Relaxed structures: CrCo5

The outermost plane of Co on both faces of a (100) film of CrCo5 was replaced by Mn, Fe or Rh. The film has 12 atoms in its cell. They relaxed, at the in-plane lattice that an earlier step gave it.

A (100) film of CrCo5, about 7 Å thick ({110} on the underlying cubic axes), spin-polarized, relaxed in PBEsol (doubtful):
12
Lattice="4.8898 0 0 0 3.4472 0 0 0 19.1095" pbc="T T F"
Co 0.002 0 6.601
Co 2.452 0 6.599
Cr 1.228 1.724 7.622
Co 3.669 1.724 7.699
Co 0.001 0 8.959
Co 2.455 0 8.961
Co 1.217 1.724 10.148
Co 3.671 1.724 10.151
Co 0.003 0 11.411
Cr 2.444 0 11.487
Co 1.22 1.724 12.511
Co 3.67 1.724 12.509

A (100) film of CrCo5, about 7 Å thick ({110} on the underlying cubic axes), spin-polarized, relaxed in r2SCAN (doubtful):
12
Lattice="4.8898 0 0 0 3.4472 0 0 0 19.1095" pbc="T T F"
Co 2.476 0 6.494
Co 4.834 0 6.498
Cr 1.214 1.724 7.563
Co 3.657 1.724 7.637
Co 2.463 0 8.943
Co 4.868 0 8.94
Co 1.209 1.724 10.167
Co 3.694 1.724 10.17
Co 0.016 0 11.472
Cr 2.459 0 11.546
Co 1.196 1.724 12.615
Co 3.728 1.724 12.612

A (100) film of CrCo5, about 7 Å thick ({110} on the underlying cubic axes), with Mn for the outermost Co, spin-polarized, relaxed in PBEsol (doubtful):
12
Lattice="4.8898 0 0 0 3.4472 0 0 0 18.9109" pbc="T T F"
Mn 2.449 0 6.335
Mn 4.886 0 6.352
Cr 1.225 1.724 7.614
Co 3.668 1.724 7.634
Co 2.454 0 8.845
Co 4.889 0 8.846
Co 1.218 1.724 10.066
Co 3.673 1.724 10.065
Co 0.004 0 11.277
Cr 2.448 0 11.297
Mn 1.224 1.724 12.576
Mn 3.675 1.724 12.559

A (100) film of CrCo5, about 7 Å thick ({110} on the underlying cubic axes), with Mn for the outermost Co, spin-polarized, relaxed in r2SCAN (doubtful):
12
Lattice="4.8898 0 0 0 3.4472 0 0 0 18.9109" pbc="T T F"
Mn 2.437 0 6.149
Mn 4.862 0 6.171
Cr 1.218 1.724 7.501
Co 3.657 1.724 7.601
Co 4.874 0 8.822
Co 2.466 0 8.866
Co 1.206 1.724 10.045
Co 3.688 1.724 10.088
Co 0.015 0 11.31
Cr 2.455 0 11.41
Mn 3.7 1.724 12.74
Mn 1.235 1.724 12.762

A (100) film of CrCo5, about 7 Å thick ({110} on the underlying cubic axes), with Fe for the outermost Co, spin-polarized, relaxed in PBEsol (doubtful):
12
Lattice="4.8898 0 0 0 3.4472 0 0 0 18.9109" pbc="T T F"
Fe 2.486 0 6.414
Fe 4.844 0 6.431
Cr 1.227 1.724 7.578
Co 3.667 1.724 7.617
Co 0.005 0 8.833
Co 2.451 0 8.84
Co 1.221 1.724 10.071
Co 3.667 1.724 10.078
Co 0.005 0 11.294
Cr 2.445 0 11.332
Fe 1.186 1.724 12.497
Fe 3.718 1.724 12.48

A (100) film of CrCo5, about 7 Å thick ({110} on the underlying cubic axes), with Fe for the outermost Co, spin-polarized, relaxed in r2SCAN (doubtful):
12
Lattice="4.8898 0 0 0 3.4472 0 0 0 18.9109" pbc="T T F"
Fe 2.447 0 6.208
Fe 4.779 0 6.354
Cr 1.203 1.724 7.473
Co 3.628 1.724 7.563
Co 4.867 0 8.841
Co 2.456 0 8.853
Co 1.216 1.724 10.058
Co 3.695 1.724 10.07
Co 0.045 0 11.348
Cr 2.469 0 11.438
Fe 3.783 1.724 12.557
Fe 1.225 1.724 12.703

A (100) film of CrCo5, about 7 Å thick ({110} on the underlying cubic axes), with Rh for the outermost Co, spin-polarized, relaxed in PBEsol (doubtful):
12
Lattice="4.8898 0 0 0 3.4472 0 0 0 18.9109" pbc="T T F"
Rh 0 0 6.337
Rh 2.452 0 6.337
Cr 1.232 1.724 7.593
Co 3.674 1.724 7.674
Co 0.004 0 8.838
Co 2.441 0 8.854
Co 1.232 1.724 10.057
Co 3.668 1.724 10.073
Co 4.888 0 11.237
Cr 2.441 0 11.318
Rh 1.221 1.724 12.574
Rh 3.672 1.724 12.574

A (100) film of CrCo5, about 7 Å thick ({110} on the underlying cubic axes), with Rh for the outermost Co, spin-polarized, relaxed in r2SCAN (doubtful):
12
Lattice="4.8898 0 0 0 3.4472 0 0 0 18.9109" pbc="T T F"
Rh 2.445 0 6.221
Rh 4.867 0 6.224
Cr 1.218 1.724 7.452
Co 3.66 1.724 7.643
Co 2.451 0 8.833
Co 4.882 0 8.822
Co 1.221 1.724 10.078
Co 3.68 1.724 10.089
Co 0.012 0 11.268
Cr 2.455 0 11.459
Rh 1.227 1.724 12.69
Rh 3.694 1.724 12.687
